Relaxed structures from a DFT study of interstitial C in ZnSe (F-43m)

They can include metastable forms and reference structures, such as a clean host or a free molecule. Learned potentials proposed many of the starting structures, and made any amorphous part.

A periodic cell (CSe27Zn27), relaxed in DD-RSH-CAM:
55
Lattice="-8.4998 0 8.4998 0 8.4998 8.4998 -8.4998 8.4998 0" pbc="T T T"
Zn -0.325 2.632 2.77
Zn -2.822 5.668 2.845
Zn -5.42 8.365 2.952
Se -4.272 4.263 4.238
Se -7.089 7.125 4.207
Se -10.07 9.811 4.339
Zn -5.685 5.708 5.634
Zn -5.747 11.336 5.588
Zn -8.481 2.822 5.665
Zn -2.836 2.885 5.654
Zn -8.52 8.493 5.682
Se -12.668 9.823 6.976
Se -7.041 4.244 7.068
Se -9.897 7.02 7.082
Se -4.254 7.092 7.067
Se -7.096 9.899 7.075
Se -9.906 12.759 7.077
Zn -5.31 2.993 8.218
Zn -8.483 5.629 8.519
Zn -2.755 5.753 8.461
Zn -11.293 8.476 8.489
Zn -5.678 8.495 8.496
Zn -8.508 11.328 8.486
Zn -2.893 11.345 8.455
Zn -5.708 14.156 8.461
Zn -16.956 8.604 8.638
Se -9.99 4.26 9.881
Se -12.72 7.024 9.864
Se -7.082 7.056 9.913
Se -9.914 9.902 9.908
Se -4.261 9.901 9.912
Se -7.095 12.74 9.911
Se -12.624 12.848 9.9
Se -9.92 15.605 9.944
C -16.354 9.895 10.021
Se -14.671 10.494 10.3
Zn -8.501 8.484 11.322
Zn -11.295 11.35 11.333
Zn -5.67 11.328 11.318
Zn -14.263 14.037 11.324
Zn -8.511 14.169 11.312
Zn -2.933 8.422 11.35
Se -7.084 9.904 12.733
Se -15.754 12.643 12.679
Se -12.844 15.475 12.735
Se -9.9 7.072 12.757
Se -12.639 9.921 12.839
Se -9.89 12.756 12.767
Zn -5.708 8.451 14.139
Zn -11.244 8.487 14.232
Zn -16.955 14.161 14.166
Zn -11.359 14.152 14.163
Se -12.82 12.729 15.531
Se -9.883 9.946 15.619
Se -15.625 15.635 15.635

A periodic cell (CSe27Zn27, net moment 2 μB), relaxed in HSE06:
55
Lattice="-8.4998 0 8.4998 0 8.4998 8.4998 -8.4998 8.4998 0" pbc="T T T"
Zn -0.175 0.079 0.103
Zn -0.212 2.731 2.771
Zn -5.646 2.842 2.83
Zn -2.773 5.635 2.865
Zn -5.387 8.317 3.023
Se -7.083 7.107 4.236
Se -4.247 4.261 4.26
Se -10.006 9.863 4.291
Zn -8.484 2.833 5.649
Zn -2.798 2.868 5.65
Zn -5.677 5.697 5.649
Zn -5.723 11.343 5.635
Zn -14.202 8.501 5.711
Zn -8.516 8.523 5.668
Se -12.659 9.904 7.019
Se -7.084 4.273 7.069
Se -9.911 7.067 7.07
Se -4.244 7.08 7.077
Se -7.09 9.906 7.086
Se -9.885 12.762 7.076
Zn -5.4 3.065 8.276
Zn -14.197 5.705 8.497
Zn -8.507 5.683 8.512
Zn -2.8 5.688 8.476
Zn -11.297 8.501 8.505
Zn -5.663 8.504 8.497
Zn -8.493 11.345 8.502
Se -14.72 9.867 9.828
Se -9.959 4.269 9.871
Se -12.649 6.993 9.911
Se -7.084 7.083 9.914
Se -9.898 9.916 9.924
Se -4.25 9.911 9.911
Se -12.673 12.812 9.94
Se -7.074 12.751 9.924
C -16.523 9.865 10.007
Se -9.975 15.54 9.961
Zn -5.723 5.627 11.336
Zn -8.489 8.504 11.344
Zn -11.297 11.345 11.346
Zn -8.493 14.17 11.322
Zn -2.905 8.458 11.358
Se -15.664 12.661 12.67
Se -9.876 7.067 12.77
Se -12.666 9.938 12.833
Se -7.064 9.919 12.75
Se -9.901 12.768 12.769
Se -12.829 15.547 12.773
Zn -11.278 8.48 14.197
Zn -16.925 14.164 14.171
Zn -11.363 14.173 14.166
Se -9.94 9.964 15.556
Se -12.814 12.764 15.556
Se -15.645 15.65 15.661
Zn -11.383 11.364 16.961

A periodic cell (CSe27Zn27, net moment 2 μB), relaxed in DD-RSH-CAM:
55
Lattice="-8.4998 0 8.4998 0 8.4998 8.4998 -8.4998 8.4998 0" pbc="T T T"
Zn -5.646 2.848 2.842
Zn -0.183 2.758 2.807
Zn -2.756 5.635 2.882
Zn -5.405 8.329 2.969
Se -7.091 7.115 4.218
Se -4.245 4.27 4.268
Se -10 9.885 4.31
Zn -5.687 5.71 5.643
Zn -5.708 11.345 5.644
Zn -2.796 2.885 5.669
Zn -14.193 8.507 5.725
Zn -8.506 8.527 5.666
Zn -2.798 8.487 5.688
Se -12.647 9.903 7.029
Se -7.09 4.278 7.059
Se -9.898 7.062 7.059
Se -4.254 7.089 7.079
Se -7.085 9.917 7.088
Se -9.882 12.775 7.09
Zn -5.43 3.044 8.288
Zn -14.185 5.705 8.502
Zn -8.496 5.69 8.513
Zn -2.825 5.684 8.482
Zn -11.283 8.487 8.499
Zn -5.657 8.52 8.505
Zn -8.49 11.348 8.507
Zn -0.182 8.553 8.588
Se -14.788 9.69 9.631
Se -9.937 4.275 9.884
Se -12.625 6.981 9.907
Se -7.077 7.094 9.918
Se -9.898 9.916 9.924
Se -4.242 9.925 9.921
Se -12.704 12.801 9.945
Se -7.069 12.754 9.927
Se -9.989 15.54 9.967
C -16.537 9.858 10.061
Zn -5.718 5.646 11.347
Zn -8.484 8.51 11.348
Zn -11.308 11.339 11.332
Zn -8.501 14.165 11.321
Zn -2.891 8.483 11.374
Se -15.651 12.668 12.679
Se -9.87 7.078 12.781
Se -12.691 9.937 12.804
Se -7.061 9.92 12.76
Se -9.911 12.763 12.76
Se -12.82 15.56 12.778
Zn -8.493 11.335 14.148
Zn -16.924 14.162 14.173
Zn -11.361 14.17 14.164
Se -9.943 9.961 15.558
Se -12.802 12.761 15.565
Se -15.645 15.635 15.655
Zn -11.363 11.373 16.982

A periodic cell (CSe27Zn27, charge +1, atomic moments summing to 0.7 μB), relaxed in r2SCAN:
55
Lattice="-8.4998 0 8.4998 0 8.4998 8.4998 -8.4998 8.4998 0" pbc="T T T"
Zn -5.753 8.373 2.744
Zn -5.667 2.839 2.836
Zn -2.883 5.74 2.873
Zn -0.342 3.204 3.177
Se -4.241 4.24 4.251
Se -7.136 7.045 4.259
Se -9.929 9.883 4.27
Zn -5.622 5.731 5.616
Zn -0.024 5.716 5.706
Zn -8.484 8.498 5.706
Zn -11.327 11.335 5.666
Zn -5.653 11.282 5.657
Se -7.093 4.315 7.001
Se -9.931 7.067 7.073
Se -4.236 7.091 7.083
Se -12.722 9.881 7.062
Se -7.08 9.909 7.095
Se -9.912 12.739 7.081
Zn -5.3 3.204 8.154
Zn -8.5 5.713 8.504
Zn -2.791 5.711 8.473
Zn -11.302 8.499 8.524
Zn -5.661 8.505 8.502
Zn -8.497 11.339 8.506
Zn -2.806 11.275 8.497
Zn -5.632 14.097 8.485
Zn -8.416 16.804 8.599
Se -15.736 10.851 9.75
Se -10.002 4.326 9.904
Se -12.743 7.051 9.868
Se -7.078 7.08 9.917
C -15.581 9.113 9.924
Se -9.906 9.908 9.92
Se -4.253 9.906 9.923
Se -7.079 12.731 9.92
Se -12.678 12.803 9.946
Se -9.931 15.523 9.987
Zn -5.668 5.712 11.335
Zn -8.499 8.505 11.337
Zn -2.867 8.498 11.328
Zn -11.345 11.277 11.348
Zn -8.522 14.083 11.375
Se -12.82 9.843 12.677
Se -7.079 9.905 12.746
Se -9.914 7.1 12.762
Se -9.934 12.667 12.785
Se -15.554 12.802 12.816
Se -12.736 15.567 12.771
Zn -5.683 8.499 14.14
Zn -11.335 8.546 14.168
Zn -8.511 11.264 14.199
Zn -11.335 14.129 14.172
Se -12.723 12.675 15.573
Se -15.522 15.533 15.576
Se -9.843 9.821 15.663
